Relaxed structures: Sr2BiNbO6

In Sr2BiNbO6, every Bi atom was replaced by Sc, Fe or La. Each began in the structure of Sr2BiNbO6, and the atoms and the lattice relaxed within its symmetry.

Sr2BiNbO6 (P4/mmm), unstable to distortion according to a learned potential, relaxed in PBE (GPAW):
{"group": "P4/mmm", "cell": {"a": 4.274, "c": 8.501}, "sites": [["Bi", "1a", 0, 0, 0], ["Nb", "1b", 0, 0, 0.5], ["O", "2e", 0, 0.5, 0.5], ["O", "2f", 0, 0.5, 0], ["O", "2g", 0, 0, 0.2748], ["Sr", "2h", 0.5, 0.5, 0.2527]]}

Sr2ScNbO6 (P4/mmm), unstable to distortion according to a learned potential, relaxed in PBE (GPAW):
{"group": "P4/mmm", "cell": {"a": 4.069, "c": 8.187}, "sites": [["Nb", "1b", 0, 0, 0.5], ["O", "2e", 0, 0.5, 0.5], ["O", "2f", 0, 0.5, 0], ["O", "2g", 0, 0, 0.2631], ["Sc", "1a", 0, 0, 0], ["Sr", "2h", 0.5, 0.5, 0.2221]]}

Sr2LaNbO6 (P4/mmm), unstable to distortion according to a learned potential, relaxed in PBE (GPAW):
{"group": "P4/mmm", "cell": {"a": 4.352, "c": 8.675}, "sites": [["La", "1a", 0, 0, 0], ["Nb", "1b", 0, 0, 0.5], ["O", "2e", 0, 0.5, 0.5], ["O", "2f", 0, 0.5, 0], ["O", "2g", 0, 0, 0.2816], ["Sr", "2h", 0.5, 0.5, 0.2537]]}
